Computed properties of Sn4Ge10SiC (P1)

This crystal was modelled from Sn2Ge5Si (Cm; itself made from Ge by substitution) by replacing 50% of the Si by C in an ordered pattern.

Method
We optimised the atoms and lattice with plane-wave r2SCAN in VASP. We then ran MGGAC (VASP) on the result. For comparison we relaxed it with the machine-learned potential MACE-MPA-0.

Computing times, on virtual CPUs of a shared Intel Xeon server
Method | k-points | One run
r2SCAN (VASP) | 5×4×4 | not given
r2SCAN (GPAW) | 5×4×4 | 11 min on 8 CPUs
MGGAC (VASP) | 5×4×4 | not given
HSE06 (VASP) | 6×4×4 | not given
MACE-MPA-0 | n/a | under 1 s on 1 CPU
One run is the wall time to compute the 16-atom cell from scratch, at fixed geometry with those k-points, plus any analysis of its bands, orbitals and charges, which differs between methods. HSE06 (VASP) takes its exact exchange from every second k-point along each axis.

The formation energy's elemental references include diamond-cubic C. MGGAC is a meta-GGA whose exchange comes from a model hole and depends on the kinetic energy density alone.

Properties
Method | Band gap (eV) | Formation energy (eV/atom) | Volume per atom (Å³) | Bulk modulus (GPa)
r2SCAN | 0.00 | 0.181 | 23.76 | n/a
MACE-MPA-0 | n/a | 0.168 | 24.25 | 62
MGGAC | 0.27 | n/a | n/a | n/a

It has no band gap in r2SCAN.

Stability
At 0 K, MACE-MPA-0 finds no imaginary vibration at the zone centre. In r2SCAN it is unstable against its elements.

Structure
The crystal is triclinic (P1). Its primitive cell in POSCAR format:
Sn4Ge10SiC
1.0
-6.6863 2.0367 -0.0184
-0.0005 8.1452 0.0008
1.197 -4.0733 -6.9786
C Si Ge Sn
1 1 10 4
Direct
0.364 0.9328 0.0464
0.3678 0.432 0.0477
0.0519 0.9881 0.0017
0.0088 0.4947 0.9932
0.8826 0.6865 0.3037
0.8907 0.1736 0.3001
0.9856 0.0058 0.5012
0.9639 0.5084 0.4993
0.8863 0.1855 0.8214
0.8723 0.7005 0.8286
0.5154 0.2545 0.7715
0.4923 0.7789 0.8035
0.4859 0.7596 0.2145
0.4886 0.2119 0.2148
0.3767 0.9407 0.5759
0.3674 0.4466 0.5765